Relaxed structures: SrMg2Tl

In SrMg2Tl, every Tl atom was replaced by Al, In or Pb. Each began in the structure of SrMg2Tl, and the atoms and the lattice relaxed within its symmetry.

SrMg2Al (P4/mmm), held on the lattice of SrMg2Tl, relaxed in PBEsol (VASP):
{"group": "P4/mmm", "cell": {"a": 3.914, "c": 7.508}, "sites": [["Al", "1d", 0.5, 0.5, 0.5], ["Mg", "2g", 0, 0, 0.3032], ["Sr", "1c", 0.5, 0.5, 0]]}
